Relaxed structures: FePdNi6

In FePdNi6, one Ni atom in 18 (site 1 of 2) was replaced by Mn, Co or Pt. All runs used one cell of 24 atoms, in which the atoms and the lattice relaxed.

FePdNi6 (P-6m2), spin-polarized, relaxed in r2SCAN:
{"group": "P-6m2", "cell": {"a": 5.047, "c": 4.104}, "sites": [["Fe", "1a", 0, 0, 0], ["Ni", "3j", 0.5038, 0.0075, 0], ["Ni", "3k", 0.3393, 0.1696, 0.5], ["Pd", "1d", "1/3", "2/3", 0.5]]}

Mn substituting for Ni (site 1 of 2) in FePdNi6 (P-6m2), 1 in 18, spin-polarized, relaxed in r2SCAN:
24
Lattice="2.5057 -4.3932 -4.1153 -5.0575 -0.0266 -4.1153 2.5481 4.4134 -4.1108" pbc="T T T"
Mn -1.233 -2.237 -8.229
Ni 1.242 -2.187 -8.232
Ni -2.502 0.048 -8.232
Ni 2.537 0.035 -8.227
Fe 0.033 0.057 -8.206
Ni -1.273 2.168 -8.227
Ni 1.293 2.171 -8.238
Ni -1.273 -3.683 -6.172
Ni 1.208 -3.646 -6.18
Pd -2.552 -1.476 -6.184
Ni -0.002 -1.47 -6.16
Pd 2.505 -1.449 -6.159
Ni -1.298 0.746 -6.163
Ni 1.291 0.76 -6.156
Ni 3.781 0.757 -6.169
Ni -2.507 2.913 -6.171
Pd 0.018 2.929 -6.169
Ni 2.533 2.911 -6.183
Ni 1.211 -2.254 -4.111
Ni -2.545 -0.013 -4.111
Fe 0.001 -0.003 -4.114
Ni 1.312 2.204 -4.1
Fe 2.513 4.352 -4.132
Ni 1.269 0.733 -2.068

Mn substituting for Ni (site 1 of 2) in FePdNi6 (P-6m2), 1 in 18, spin-polarized, relaxed in PBEsol:
24
Lattice="2.498 -4.3626 -4.0767 -5.0271 -0.018 -4.0767 2.5269 4.3767 -4.074" pbc="T T T"
Ni -0.002 -1.46 -10.181
Mn -1.228 -2.213 -8.153
Ni 1.223 -2.193 -8.155
Ni -2.491 0.038 -8.154
Ni 2.517 0.044 -8.154
Fe 0.025 0.05 -8.139
Ni -1.281 2.154 -8.148
Ni -1.267 -3.651 -6.124
Ni 1.222 -3.628 -6.121
Pd -2.531 -1.461 -6.118
Ni -0.004 -1.452 -6.114
Pd 2.496 -1.443 -6.111
Ni -1.276 0.735 -6.107
Ni 1.274 0.744 -6.104
Ni 3.769 0.74 -6.113
Pd 0.012 2.909 -6.113
Ni 2.518 2.899 -6.122
Ni -1.23 -2.217 -4.086
Ni 1.219 -2.227 -4.075
Ni -2.518 0.017 -4.073
Fe 0 -0.002 -4.076
Ni 1.304 2.171 -4.066
Fe 2.495 4.328 -4.087
Ni 1.254 0.727 -2.038

Co substituting for Ni (site 1 of 2) in FePdNi6 (P-6m2), 1 in 18, spin-polarized, relaxed in r2SCAN:
24
Lattice="2.5258 -4.3713 -4.108 -5.0486 0.0018 -4.108 2.5217 4.3677 -4.1066" pbc="T T T"
Co -1.242 -2.197 -8.216
Ni 1.228 -2.197 -8.216
Ni -2.517 0.039 -8.217
Fe -0.007 -0.006 -8.211
Ni 2.526 0.026 -8.215
Ni -1.288 2.168 -8.215
Ni 1.279 2.156 -8.223
Ni -1.237 -3.634 -6.173
Ni 1.242 -3.632 -6.159
Pd -2.525 -1.456 -6.17
Ni 0.003 -1.482 -6.169
Pd 2.523 -1.458 -6.153
Ni -3.765 0.739 -6.154
Ni -1.283 0.741 -6.164
Ni 1.284 0.738 -6.16
Ni 3.764 0.738 -6.161
Ni -2.521 2.889 -6.15
Pd 0.004 2.908 -6.161
Ni 2.524 2.885 -6.162
Fe 2.527 -4.364 -4.112
Ni 1.232 -2.212 -4.106
Ni -2.533 0.035 -4.107
Fe 0 -0.001 -4.108
Ni 1.293 2.181 -4.099

Co substituting for Ni (site 1 of 2) in FePdNi6 (P-6m2), 1 in 18, spin-polarized, relaxed in PBEsol:
24
Lattice="2.5144 -4.3486 -4.0698 -5.0232 0.0032 -4.0698 2.5087 4.3452 -4.0696" pbc="T T T"
Co -1.23 -2.187 -8.139
Ni 1.217 -2.192 -8.14
Ni -2.509 0.037 -8.139
Fe -0.005 0.001 -8.138
Ni 2.508 0.036 -8.141
Ni -1.292 2.158 -8.138
Ni -1.241 -3.619 -6.115
Ni 1.249 -3.619 -6.103
Ni 0.003 -1.463 -6.114
Pd 2.513 -1.451 -6.103
Pd -2.51 -1.448 -6.106
Ni -3.755 0.732 -6.096
Ni -1.264 0.731 -6.106
Ni 1.269 0.729 -6.104
Ni 3.759 0.726 -6.105
Ni -2.51 2.887 -6.094
Pd 0.003 2.895 -6.105
Ni 2.512 2.882 -6.105
Fe 2.511 -4.345 -4.071
Ni -1.222 -2.193 -4.073
Ni 1.228 -2.194 -4.07
Ni -2.517 0.045 -4.069
Fe -0.003 0.002 -4.07
Ni 1.288 2.155 -4.067

Pt substituting for Ni (site 1 of 2) in FePdNi6 (P-6m2), 1 in 18, spin-polarized, relaxed in r2SCAN:
24
Lattice="2.536 -4.3939 -4.1493 -5.0732 -0.0007 -4.1493 2.5379 4.3958 -4.1502" pbc="T T T"
Ni 1.286 0.738 -10.325
Pt -1.232 -2.218 -8.299
Fe 0.032 0.045 -8.294
Ni 2.552 0.045 -8.308
Ni -1.298 2.163 -8.29
Ni 1.301 2.184 -8.275
Pd 2.508 -1.442 -6.284
Ni -2.531 2.913 -6.274
Ni 1.24 -3.641 -6.214
Pd -2.57 -1.451 -6.165
Ni -0.002 -1.473 -6.173
Ni -1.3 0.747 -6.234
Ni 3.78 0.748 -6.225
Ni 1.288 0.754 -6.225
Pd -0.002 2.932 -6.225
Ni 2.529 2.904 -6.224
Ni 2.512 0.04 -4.157
Ni -1.234 2.153 -4.168
Ni 1.298 2.178 -4.174
Fe 2.515 4.347 -4.155
Ni 1.222 -2.195 -4.143
Ni -2.481 -0.007 -4.132
Fe 0.004 -0.002 -4.15
Ni 1.275 0.739 -2.126

Pt substituting for Ni (site 1 of 2) in FePdNi6 (P-6m2), 1 in 18, spin-polarized, relaxed in PBEsol:
24
Lattice="2.52 -4.3703 -4.1114 -5.0448 -0.0027 -4.1114 2.5253 4.3739 -4.112" pbc="T T T"
Ni 1.266 0.724 -10.239
Pt -1.223 -2.209 -8.223
Fe 0.029 0.045 -8.215
Ni 2.531 0.052 -8.234
Ni -1.299 2.154 -8.212
Ni 1.301 2.171 -8.206
Ni 1.246 -3.63 -6.16
Pd 2.497 -1.434 -6.223
Ni -1.278 0.734 -6.175
Ni 1.271 0.744 -6.168
Ni 3.769 0.741 -6.168
Ni -2.513 2.913 -6.207
Pd 0.004 2.914 -6.168
Ni 2.517 2.902 -6.168
Ni 0.001 -1.453 -6.125
Pd -2.554 -1.448 -6.111
Ni 1.217 -2.194 -4.107
Ni -2.483 -0.001 -4.094
Fe 0.002 -0.001 -4.112
Ni 2.51 0.044 -4.116
Ni -1.24 2.152 -4.129
Ni 1.296 2.162 -4.129
Fe 2.501 4.327 -4.12
Ni 1.259 0.726 -2.098
